Relaxed structures: PtCoO2

Shear strain was applied to PtCoO2 between [1-100] and [0001]. The strain is the decrease of the right angle between them, in hundredths of a radian. Only the atoms relaxed in the strained cells.

PtCoO2 (R-3m), relaxed in SOGGA11 (VASP):
{"group": "R-3m", "cell": {"a": 2.803, "c": 17.908}, "sites": [["Co", "3a", 0, 0, 0], ["O", "6c", 0, 0, 0.388], ["Pt", "3b", 0, 0, 0.5]]}

PtCoO2 (R-3m), relaxed in HISS (our DFT code):
{"group": "R-3m", "cell": {"a": 2.812, "c": 17.647}, "sites": [["Co", "3a", 0, 0, 0], ["O", "6c", 0, 0, 0.3873], ["Pt", "3b", 0, 0, 0.5]]}

PtCoO2 (R-3m), +1.12% shear strain between [1-100] and [0001], relaxed in r2SCAN (our DFT code):
{"group": "C2/m", "cell": {"a": 4.887, "b": 2.822, "c": 6.136, "beta": 104.75}, "sites": [["Co", "2a", 0, 0, 0], ["O", "4i", 0.114, 0.5, 0.837], ["Pt", "2d", 0, 0.5, 0.5]]}

PtCoO2 (R-3m), +1.12% shear strain between [1-100] and [0001], relaxed in PBEsol (our DFT code):
{"group": "C2/m", "cell": {"a": 4.866, "b": 2.809, "c": 6.104, "beta": 104.77}, "sites": [["Co", "2a", 0, 0, 0], ["O", "4i", 0.1138, 0.5, 0.8367], ["Pt", "2d", 0, 0.5, 0.5]]}

PtCoO2 (R-3m), +1.12% shear strain between [1-100] and [0001], relaxed in SOGGA11 (VASP):
{"group": "C2/m", "cell": {"a": 4.856, "b": 2.803, "c": 6.168, "beta": 104.57}, "sites": [["Co", "2a", 0, 0, 0], ["O", "4i", 0.1136, 0.5, 0.8359], ["Pt", "2d", 0, 0.5, 0.5]]}

PtCoO2 (R-3m), +1.12% shear strain between [1-100] and [0001], relaxed in HSE06 (our DFT code):
{"group": "C2/m", "cell": {"a": 4.886, "b": 2.821, "c": 6.101, "beta": 104.84}, "sites": [["Co", "2a", 0, 0, 0], ["O", "4i", 0.1142, 0.5, 0.8378], ["Pt", "2d", 0, 0.5, 0.5]]}

PtCoO2 (R-3m), +1.12% shear strain between [1-100] and [0001], relaxed in HISS (our DFT code):
{"group": "C2/m", "cell": {"a": 4.871, "b": 2.812, "c": 6.085, "beta": 104.83}, "sites": [["Co", "2a", 0, 0, 0], ["O", "4i", 0.1144, 0.5, 0.8381], ["Pt", "2d", 0, 0.5, 0.5]]}

PtCoO2 (R-3m), +2.25% shear strain between [1-100] and [0001], relaxed in r2SCAN (our DFT code):
{"group": "C2/m", "cell": {"a": 4.888, "b": 2.822, "c": 6.118, "beta": 104.15}, "sites": [["Co", "2a", 0, 0, 0], ["O", "4i", 0.1156, 0.5, 0.837], ["Pt", "2d", 0, 0.5, 0.5]]}

PtCoO2 (R-3m), +2.25% shear strain between [1-100] and [0001], relaxed in PBEsol (our DFT code):
{"group": "C2/m", "cell": {"a": 4.866, "b": 2.809, "c": 6.087, "beta": 104.16}, "sites": [["Co", "2a", 0, 0, 0], ["O", "4i", 0.1153, 0.5, 0.8367], ["Pt", "2d", 0, 0.5, 0.5]]}

PtCoO2 (R-3m), +2.25% shear strain between [1-100] and [0001], relaxed in SOGGA11 (VASP):
{"group": "C2/m", "cell": {"a": 4.856, "b": 2.803, "c": 6.15, "beta": 103.97}, "sites": [["Co", "2a", 0, 0, 0], ["O", "4i", 0.1152, 0.5, 0.8358], ["Pt", "2d", 0, 0.5, 0.5]]}

PtCoO2 (R-3m), +2.25% shear strain between [1-100] and [0001], relaxed in HSE06 (our DFT code):
{"group": "C2/m", "cell": {"a": 4.886, "b": 2.821, "c": 6.083, "beta": 104.24}, "sites": [["Co", "2a", 0, 0, 0], ["O", "4i", 0.1159, 0.5, 0.8378], ["Pt", "2d", 0, 0.5, 0.5]]}

PtCoO2 (R-3m), +2.25% shear strain between [1-100] and [0001], relaxed in HISS (our DFT code):
{"group": "C2/m", "cell": {"a": 4.872, "b": 2.812, "c": 6.067, "beta": 104.23}, "sites": [["Co", "2a", 0, 0, 0], ["O", "4i", 0.116, 0.5, 0.8381], ["Pt", "2d", 0, 0.5, 0.5]]}

PtCoO2 (R-3m), +3.38% shear strain between [1-100] and [0001], relaxed in r2SCAN (our DFT code):
{"group": "C2/m", "cell": {"a": 4.888, "b": 2.822, "c": 6.101, "beta": 103.54}, "sites": [["Co", "2a", 0, 0, 0], ["O", "4i", 0.1172, 0.5, 0.8369], ["Pt", "2d", 0, 0.5, 0.5]]}

PtCoO2 (R-3m), +3.38% shear strain between [1-100] and [0001], relaxed in PBEsol (our DFT code):
{"group": "C2/m", "cell": {"a": 4.867, "b": 2.809, "c": 6.07, "beta": 103.56}, "sites": [["Co", "2a", 0, 0, 0], ["O", "4i", 0.1169, 0.5, 0.8366], ["Pt", "2d", 0, 0.5, 0.5]]}

PtCoO2 (R-3m), +3.38% shear strain between [1-100] and [0001], relaxed in SOGGA11 (VASP):
{"group": "C2/m", "cell": {"a": 4.856, "b": 2.803, "c": 6.133, "beta": 103.36}, "sites": [["Co", "2a", 0, 0, 0], ["O", "4i", 0.1168, 0.5, 0.8358], ["Pt", "2d", 0, 0.5, 0.5]]}

PtCoO2 (R-3m), +3.38% shear strain between [1-100] and [0001], relaxed in HSE06 (our DFT code):
{"group": "C2/m", "cell": {"a": 4.886, "b": 2.821, "c": 6.066, "beta": 103.63}, "sites": [["Co", "2a", 0, 0, 0], ["O", "4i", 0.1175, 0.5, 0.8377], ["Pt", "2d", 0, 0.5, 0.5]]}

PtCoO2 (R-3m), +3.38% shear strain between [1-100] and [0001], relaxed in HISS (our DFT code):
{"group": "C2/m", "cell": {"a": 4.872, "b": 2.812, "c": 6.05, "beta": 103.62}, "sites": [["Co", "2a", 0, 0, 0], ["O", "4i", 0.1177, 0.5, 0.838], ["Pt", "2d", 0, 0.5, 0.5]]}
